Relaxed structures: In3Ga3Se4Te2

Sheets with different numbers of layers were taken from layered In3Ga3Se4Te2, stacked as in the bulk. Each sheet stands free in vacuum, and its atoms and in-plane lattice relaxed.

A sheet of In3Ga3Se4Te2 (Cm), 1 layer, relaxed in PBE+D3(BJ) (GPAW):
12
Lattice="10.5483 -0.0085 0 -0.7579 3.9348 0 0 0 18.372" pbc="T T F"
Se 8.864 1.707 6.479
Te 2.384 0.459 6.574
Se 5.281 3.058 6.743
Ga 6.785 1.307 7.776
In 9.64 3.897 7.792
Ga 3.117 2.641 7.941
In 6.784 1.307 10.393
Ga 3.106 2.639 10.409
In 9.673 3.904 10.56
Se 5.22 3.046 11.641
Te 2.386 0.46 11.768
Se 8.944 1.723 11.88

A sheet of In3Ga3Se4Te2 (Cm), 2 layers, relaxed in PBE+D3(BJ) (GPAW):
24
Lattice="10.562 -0.0075 0 -0.7586 3.938 0 0 0 26.6158" pbc="T T F"
Se 8.866 1.708 6.48
Te 2.383 0.459 6.555
Se 5.298 3.063 6.735
Ga 6.788 1.308 7.784
In 9.652 3.901 7.777
Ga 3.126 2.644 7.912
In 6.776 1.305 10.407
Ga 3.111 2.641 10.376
In 9.687 3.908 10.543
Se 5.206 3.045 11.646
Te 2.394 0.461 11.724
Se 8.958 1.725 11.859
Se 7.307 3.45 14.741
Te 0.814 2.199 14.856
Se 4.488 0.865 14.988
Ga 5.225 3.048 16.028
In 8.833 1.701 16.051
Ga 2.33 0.449 16.2
In 5.226 3.049 18.647
Ga 2.312 0.445 18.665
In 8.872 1.709 18.817
Se 4.424 0.852 19.899
Te 0.823 2.201 20.012
Se 7.386 3.465 20.136
